Relaxed structures: YScAgCu

One point defect at a time was put into YScAgCu: Sc vacancy; Y-on-Sc antisite; Ag-on-Y antisite. The perfect cell has 32 atoms. Its lattice was held, and the atoms relaxed.

YScAgCu (P4mm), relaxed in PBEsol:
{"group": "P4mm", "cell": {"a": 3.365, "c": 6.936}, "sites": [["Ag", "1b", 0.5, 0.5, 0.2911], ["Cu", "1b", 0.5, 0.5, 0.7333], ["Sc", "1a", 0, 0, 0.5295], ["Y", "1a", 0, 0, 0.9991]]}

A neutral Sc vacancy in YScAgCu (P4mm), 32-atom cell, relaxed in r2SCAN:
{"group": "I4mm", "cell": {"a": 9.604, "c": 14.045}, "sites": [["Ag", "8d", 0, 0.2311, 0.3483], ["Ag", "8d", 0, 0.2354, 0.8453], ["Cu", "8d", 0, 0.2726, 0.6244], ["Cu", "8d", 0, 0.2921, 0.1305], ["Sc", "2a", 0, 0, 0.7172], ["Sc", "4b", 0, 0.5, 0.2464], ["Sc", "8c", 0.2489, 0.2489, 0.7277], ["Y", "2a", 0, 0, 0.1802], ["Y", "2a", 0, 0, 0.4976], ["Y", "4b", 0, 0.5, 0.49], ["Y", "8c", 0.2333, 0.2333, 0.995]]}

A neutral Sc vacancy in YScAgCu (P4mm), 32-atom cell, relaxed in PBEsol:
{"group": "I4mm", "cell": {"a": 9.516, "c": 13.872}, "sites": [["Ag", "8d", 0, 0.2292, 0.3485], ["Ag", "8d", 0, 0.2328, 0.8461], ["Cu", "8d", 0, 0.2732, 0.6239], ["Cu", "8d", 0, 0.2928, 0.1301], ["Sc", "2a", 0, 0, 0.7165], ["Sc", "4b", 0, 0.5, 0.2476], ["Sc", "8c", 0.2492, 0.2492, 0.7284], ["Y", "2a", 0, 0, 0.1791], ["Y", "2a", 0, 0, 0.4979], ["Y", "4b", 0, 0.5, 0.4886], ["Y", "8c", 0.2338, 0.2338, 0.9947]]}

A neutral Y-on-Sc antisite in YScAgCu (P4mm), 32-atom cell, relaxed in r2SCAN:
{"group": "I4mm", "cell": {"a": 9.604, "c": 14.045}, "sites": [["Ag", "8d", 0, 0.2477, 0.854], ["Ag", "8d", 0, 0.2542, 0.3569], ["Cu", "8d", 0, 0.2555, 0.6336], ["Cu", "8d", 0, 0.2634, 0.1313], ["Sc", "2a", 0, 0, 0.7322], ["Sc", "4b", 0, 0.5, 0.2373], ["Sc", "8c", 0.248, 0.248, 0.7352], ["Y", "2a", 0, 0, 0.232], ["Y", "2a", 0, 0, 0.5018], ["Y", "2a", 0, 0, 0.9962], ["Y", "4b", 0, 0.5, 0.0004], ["Y", "8c", 0.2497, 0.2497, 0.0015]]}

A neutral Y-on-Sc antisite in YScAgCu (P4mm), 32-atom cell, relaxed in PBEsol:
{"group": "I4mm", "cell": {"a": 9.516, "c": 13.872}, "sites": [["Ag", "8d", 0, 0.2473, 0.8544], ["Ag", "8d", 0, 0.2534, 0.3574], ["Cu", "8d", 0, 0.2555, 0.6333], ["Cu", "8d", 0, 0.2636, 0.1307], ["Sc", "2a", 0, 0, 0.7324], ["Sc", "4b", 0, 0.5, 0.238], ["Sc", "8c", 0.2484, 0.2484, 0.7356], ["Y", "2a", 0, 0, 0.2316], ["Y", "2a", 0, 0, 0.5016], ["Y", "2a", 0, 0, 0.9961], ["Y", "4b", 0, 0.5, 0.4999], ["Y", "8c", 0.2497, 0.2497, 0.0013]]}

A neutral Ag-on-Y antisite in YScAgCu (P4mm), 32-atom cell, relaxed in r2SCAN:
{"group": "I4mm", "cell": {"a": 9.604, "c": 14.045}, "sites": [["Ag", "2a", 0, 0, 0.9982], ["Ag", "8d", 0, 0.2358, 0.3542], ["Ag", "8d", 0, 0.2418, 0.8537], ["Cu", "8d", 0, 0.2636, 0.6321], ["Cu", "8d", 0, 0.2732, 0.1373], ["Sc", "2a", 0, 0, 0.2099], ["Sc", "2a", 0, 0, 0.7293], ["Sc", "4b", 0, 0.5, 0.2443], ["Sc", "8c", 0.2494, 0.2494, 0.7357], ["Y", "2a", 0, 0, 0.5031], ["Y", "4b", 0, 0.5, 0.4988], ["Y", "8c", 0.2365, 0.2365, 0.0023]]}

A neutral Ag-on-Y antisite in YScAgCu (P4mm), 32-atom cell, relaxed in PBEsol:
{"group": "I4mm", "cell": {"a": 9.516, "c": 13.872}, "sites": [["Ag", "2a", 0, 0, 0.0013], ["Ag", "8d", 0, 0.2357, 0.3548], ["Ag", "8d", 0, 0.2403, 0.8542], ["Cu", "8d", 0, 0.2627, 0.6312], ["Cu", "8d", 0, 0.2712, 0.1364], ["Sc", "2a", 0, 0, 0.213], ["Sc", "2a", 0, 0, 0.7295], ["Sc", "4b", 0, 0.5, 0.2443], ["Sc", "8c", 0.2494, 0.2494, 0.736], ["Y", "2a", 0, 0, 0.5029], ["Y", "4b", 0, 0.5, 0.4982], ["Y", "8c", 0.2372, 0.2372, 0.0015]]}
